Relaxed structures: Sb3S3O2

Biaxial strain was applied to Sb3S3O2 in the (001) plane. Positive strain is tensile. The atoms and the rest of the lattice relaxed, so that the only stress is the imposed one.

Sb3S3O2 (I4/mmm), unstable to distortion according to a learned potential, relaxed in r2SCAN+D3(BJ) (VASP):
{"group": "I4/mmm", "cell": {"a": 3.819, "c": 41.095}, "sites": [["O", "8g", 0, 0.5, 0.0859], ["S", "4e", 0, 0, 0.1474], ["S", "4e", 0, 0, 0.2881], ["S", "4e", 0, 0, 0.4752], ["Sb", "4e", 0, 0, 0.0561], ["Sb", "4e", 0, 0, 0.206], ["Sb", "4e", 0, 0, 0.3844]]}

Sb3S3O2 (I4/mmm), unstable to distortion according to a learned potential, relaxed in rev-vdW-DF2 (VASP):
{"group": "I4/mmm", "cell": {"a": 3.854, "c": 41.191}, "sites": [["O", "8g", 0, 0.5, 0.0861], ["S", "4e", 0, 0, 0.1476], ["S", "4e", 0, 0, 0.2869], ["S", "4e", 0, 0, 0.475], ["Sb", "4e", 0, 0, 0.0562], ["Sb", "4e", 0, 0, 0.2069], ["Sb", "4e", 0, 0, 0.3839]]}

Sb3S3O2 (I4/mmm), -1.5% biaxial strain in the (001) plane, relaxed in r2SCAN+D3(BJ) (VASP):
{"group": "I4/mmm", "cell": {"a": 3.762, "c": 41.529}, "sites": [["O", "8g", 0, 0.5, 0.086], ["S", "4e", 0, 0, 0.1479], ["S", "4e", 0, 0, 0.2871], ["S", "4e", 0, 0, 0.4755], ["Sb", "4e", 0, 0, 0.0561], ["Sb", "4e", 0, 0, 0.2059], ["Sb", "4e", 0, 0, 0.3842]]}

Sb3S3O2 (I4/mmm), -1.5% biaxial strain in the (001) plane, relaxed in rev-vdW-DF2 (VASP):
{"group": "I4/mmm", "cell": {"a": 3.796, "c": 41.695}, "sites": [["O", "8g", 0, 0.5, 0.0861], ["S", "4e", 0, 0, 0.1481], ["S", "4e", 0, 0, 0.2858], ["S", "4e", 0, 0, 0.4752], ["Sb", "4e", 0, 0, 0.0561], ["Sb", "4e", 0, 0, 0.2066], ["Sb", "4e", 0, 0, 0.3838]]}

Sb3S3O2 (I4/mmm), -3% biaxial strain in the (001) plane, relaxed in r2SCAN+D3(BJ) (VASP):
{"group": "I4/mmm", "cell": {"a": 3.705, "c": 42.047}, "sites": [["O", "8g", 0, 0.5, 0.086], ["S", "4e", 0, 0, 0.1484], ["S", "4e", 0, 0, 0.2859], ["S", "4e", 0, 0, 0.4758], ["Sb", "4e", 0, 0, 0.0561], ["Sb", "4e", 0, 0, 0.2058], ["Sb", "4e", 0, 0, 0.3842]]}

Sb3S3O2 (I4/mmm), -3% biaxial strain in the (001) plane, relaxed in rev-vdW-DF2 (VASP):
{"group": "I4/mmm", "cell": {"a": 3.738, "c": 42.302}, "sites": [["O", "8g", 0, 0.5, 0.0861], ["S", "4e", 0, 0, 0.1484], ["S", "4e", 0, 0, 0.2845], ["S", "4e", 0, 0, 0.4756], ["Sb", "4e", 0, 0, 0.0561], ["Sb", "4e", 0, 0, 0.2062], ["Sb", "4e", 0, 0, 0.3839]]}

Sb3S3O2 (I4/mmm), -4.5% biaxial strain in the (001) plane, relaxed in r2SCAN+D3(BJ) (VASP):
{"group": "I4/mmm", "cell": {"a": 3.647, "c": 42.75}, "sites": [["O", "8g", 0, 0.5, 0.0859], ["S", "4e", 0, 0, 0.1487], ["S", "4e", 0, 0, 0.2845], ["S", "4e", 0, 0, 0.4761], ["Sb", "4e", 0, 0, 0.0561], ["Sb", "4e", 0, 0, 0.2052], ["Sb", "4e", 0, 0, 0.3844]]}

Sb3S3O2 (I4/mmm), -4.5% biaxial strain in the (001) plane, relaxed in rev-vdW-DF2 (VASP):
{"group": "I4/mmm", "cell": {"a": 3.68, "c": 43.075}, "sites": [["O", "8g", 0, 0.5, 0.0859], ["S", "4e", 0, 0, 0.1485], ["S", "4e", 0, 0, 0.283], ["S", "4e", 0, 0, 0.476], ["Sb", "4e", 0, 0, 0.056], ["Sb", "4e", 0, 0, 0.2054], ["Sb", "4e", 0, 0, 0.3843]]}

Sb3S3O2 (I4/mmm), -4.5% biaxial strain in the (001) plane, other dimensions held, relaxed in r2SCAN+D3(BJ) (VASP):
{"group": "I4/mmm", "cell": {"a": 3.647, "c": 41.099}, "sites": [["O", "8g", 0, 0.5, 0.0864], ["S", "4e", 0, 0, 0.1491], ["S", "4e", 0, 0, 0.2853], ["S", "4e", 0, 0, 0.4755], ["Sb", "4e", 0, 0, 0.0561], ["Sb", "4e", 0, 0, 0.2078], ["Sb", "4e", 0, 0, 0.3824]]}

Sb3S3O2 (I4/mmm), -4.5% biaxial strain in the (001) plane, other dimensions held, relaxed in rev-vdW-DF2 (VASP):
{"group": "I4/mmm", "cell": {"a": 3.68, "c": 41.192}, "sites": [["O", "8g", 0, 0.5, 0.0865], ["S", "4e", 0, 0, 0.1491], ["S", "4e", 0, 0, 0.2846], ["S", "4e", 0, 0, 0.4752], ["Sb", "4e", 0, 0, 0.056], ["Sb", "4e", 0, 0, 0.2083], ["Sb", "4e", 0, 0, 0.3821]]}
